Crystal record: ZrPbO4 (I41md)

The starting structure is a calculated one from the Alexandria database (agm005827967).

We optimised the atoms and lattice with plane-wave HSE06 in VASP, keeping the symmetry. For comparison we relaxed it with r2SCAN (VASP) and the machine-learned potential MACE-MPA-0+D3(BJ).

Computing times, on virtual CPUs of a shared Intel Xeon server
Method | k-points | One run
HSE06 (VASP) | 3×3×3 | 8.4 min on 12 CPUs
r2SCAN (VASP) | 6×6×6 | 4.3 min on 2 CPUs
r2SCAN+rVV10 (VASP) | 6×6×6 | 9 min on 1 CPU
TASK (VASP) | 6×6×6 | 5.5 min on 1 CPU
MACE-MPA-0+D3(BJ) | n/a | under 1 s on 1 CPU
One run is the wall time to compute the 12-atom cell from scratch, at fixed geometry with those k-points, plus any analysis of its bands, orbitals and charges, which differs between methods. Semilocal runs correct the energies, forces and stresses of HSE06 (VASP) for a coarse k-mesh, and a single run's time leaves them out.

Spin-orbit coupling is left out of the properties listed below, though the crystal holds Pb. The HSE06 k-mesh is coarse, which can put its gap about 0.05 eV off.

data_ZrPbO4
_symmetry_space_group_name_H-M 'I41md'
_symmetry_Int_Tables_number 109
_cell_length_a 6.923
_cell_length_b 6.923
_cell_length_c 6.666
_cell_angle_alpha 90
_cell_angle_beta 90
_cell_angle_gamma 90
loop_
_atom_site_label
_atom_site_fract_x
_atom_site_fract_y
_atom_site_fract_z
O1 0.1965 0 0.0049
O2 0.1929 0 0.4911
Zr1 0 0 0.244
Pb1 0 0 0.7496

Zr has 6 O at 2.10 to 2.12 Å; Pb has 6 O at 2.13 to 2.18 Å.

Band gap (eV): HSE06 gives 2.41, r2SCAN gives 1.26
Formation energy (eV/atom): HSE06 gives −2.170, r2SCAN gives −2.335, MACE-MPA-0+D3(BJ) gives −2.245
Volume per atom (Å³): HSE06 gives 13.31, r2SCAN gives 13.51, MACE-MPA-0+D3(BJ) gives 13.85
Bulk modulus (GPa): MACE-MPA-0+D3(BJ) gives 156
Harmonic-mean electron mass (m_e): r2SCAN gives 0.289
Harmonic-mean hole mass (m_e): r2SCAN gives 1.88

In HSE06 the gap is direct; the valence edge is mainly O p; the conduction edge is mainly Pb s and O p.

At 0 K, PBEsol in the program VASP finds no imaginary vibration at the zone centre.